Orthorhombic Fe2InB2 from first principles

This crystal was modelled from Fe2AlB2 (Cmmm) by replacing Al by In.

We optimised the atoms and lattice with plane-wave r2SCAN in our DFT code, keeping the symmetry. For comparison we relaxed it with the hybrid HSE06 (our DFT code), PBEsol (our DFT code) and the machine-learned potential MACE-MPA-0.

Computing times, on virtual CPUs of a shared AMD EPYC server
Method | k-points | One run
r2SCAN (our DFT code) | 13×12×12 | 2.2 min on 1 CPU
r2SCAN (VASP) | 13×12×12 | not given
PBEsol (our DFT code) | 13×12×12 | 87 s on 1 CPU
r2SCAN+SOC (VASP) | 13×12×12 | not given
r2SCAN+rVV10 (VASP) | 13×12×12 | not given
rMS-RPBEl (VASP) | 13×12×12 | not given
HSE06 (our DFT code) | 11×10×10 | 62 s on 8 CPUs
MACE-MPA-0 | n/a | under 1 s on 1 CPU
PBEsol+DMFT (w2dynamics) | 14×14×14 | not given
One run is the wall time to compute the 5-atom cell from scratch, at fixed geometry with those k-points, plus any analysis of its bands, orbitals and charges, which differs between methods. DMFT's k-points and times are for primitive cells, which can have fewer atoms, and one run covers its bands and all the iterations of its loop.

r2SCAN tends to overstate a metal's moments. HSE06 tends to make a metal's bands too wide and its moments too large, so a GGA is often nearer to measurement. The density of states is a broadened average over interpolated bands, and can be 20% or more from the value at the Fermi level itself. Bulk Fe2InB2 was computed with parallel spins. At its relaxed geometry under PBEsol, the lower of two antiparallel starts ends about 30 meV per magnetic atom lower, so the moment, gap and stability given are not the ground state's. That test may not hold for r2SCAN, which finds much larger moments.

The crystal is orthorhombic (Cmmm). Its primitive cell in POSCAR format:
Fe2InB2
1.0
0 0 -2.9137
-2.9522 0 0
-1.4761 6.0282 0
B In Fe
2 1 2
Direct
0.5 0.7119 0.5761
0.5 0.2881 0.4239
0.5 0.5 0
0 0.8406 0.3188
0 0.1594 0.6812

Property | Method and value
Formation energy (eV/atom) | r2SCAN gives −0.003, HSE06 gives 0.140, PBEsol gives −0.181, MACE-MPA-0 gives −0.137
Spin moment per atom (μB) | r2SCAN gives 0.59, HSE06 gives 0.74, PBEsol gives 0.39
Volume per atom (Å³) | r2SCAN gives 10.37, HSE06 gives 10.57, PBEsol gives 10.12, MACE-MPA-0 gives 10.37
Bulk modulus (GPa) | PBEsol gives 189, MACE-MPA-0 gives 160
Density of states at E_F (states/eV per atom) | r2SCAN gives 0.27, HSE06 gives 0.15, PBEsol gives 0.56
Shear modulus (GPa) | PBEsol gives 68, MACE-MPA-0 gives 89

It has no band gap in r2SCAN, and the states at the Fermi level are mainly Fe d. It has none in HSE06 either. Dynamical mean-field theory (PBEsol+DMFT in w2dynamics; U = 6.6 eV and J = 0.82 eV on Fe d) describes the paramagnet at 600 K. Such results depend on U and J. The paramagnet is a metal whose quasiparticles are damped, so its mass enhancement is rough. It has a mass enhancement of 2.1 and unscreened d moments of up to 0.7 μB.

At 0 K, r2SCAN finds no imaginary vibration at the zone centre.